Sn6Ge2TeSe7 (I4/mmm)

Sn6Ge2TeSe7 was derived from Sn3GeTe4 (P4/mmm) by replacing 87.5% of the Te by Se in an ordered pattern.

VASP relaxed the cell in r2SCAN, with PBE PAW potentials (Ge_d, Se, Sn_d, Te), a 500 eV cutoff, Gaussian smearing of 0.02 eV. A copy was also relaxed with PBEsol (GPAW), the machine-learned potential PET-OMAD-S and SG4 (VASP).

Computing times, on virtual CPUs of a shared Intel Xeon server
Method | k-points | One run
r2SCAN (VASP) | 4×4×4 | not given
r2SCAN (GPAW) | 4×4×4 | 30 min on 8 CPUs
PBEsol (GPAW) | 4×4×4 | 4.7 min on 8 CPUs
SG4 (VASP) | 4×4×4 | not given
B3LYP (VASP) | 2×2×2 | not given
HSE06 (VASP) | 2×2×2 | not given
PET-OMAD-S | n/a | under 1 s on 1 CPU
One run is the wall time to compute the 16-atom cell from scratch, at fixed geometry with those k-points, plus any analysis of its bands, orbitals and charges, which differs between methods.

A machine-learned potential finds that this structure, once disturbed, distorts and gains at least 16 meV per atom. SG4 is a GGA for solids, built on the semiclassical atom's expansion to fourth order.

The crystal is tetragonal (I4/mmm). Its primitive cell in extended XYZ format, in Å:
16
Lattice="-4.2225 4.2225 0 -4.2225 -4.2225 0 4.2225 0 11.9139" pbc="T T T"
Ge 0 0 5.957
Ge -4.223 0 5.957
Sn 0 0 0
Sn -4.223 0 0
Sn -2.111 -2.111 3.067
Sn -2.111 2.111 2.911
Sn -2.111 -2.111 8.847
Sn -2.111 2.111 9.003
Se -2.111 -2.111 0.062
Se -2.111 -2.111 11.852
Se -2.111 -2.111 5.957
Se 0 0 3.072
Se -4.223 0 3.072
Se 0 0 8.842
Se -4.223 0 8.842
Te -2.111 2.111 5.957

Ge has 4 Se at 2.88 to 2.99 and 2 Te at 2.99 Å.

At 0 K, PET-OMAD-S finds it unstable, with imaginary vibration at the zone centre (down to 99i cm⁻¹).

Method | Formation energy (eV/atom) | Volume per atom (Å³) | Bulk modulus (GPa)
r2SCAN | −0.300 | 26.55 | n/a
PBEsol | −0.351 | 25.54 | n/a
PET-OMAD-S | −0.359 | 25.70 | 55
SG4 | −0.369 | 25.28 | n/a

It has no band gap in r2SCAN.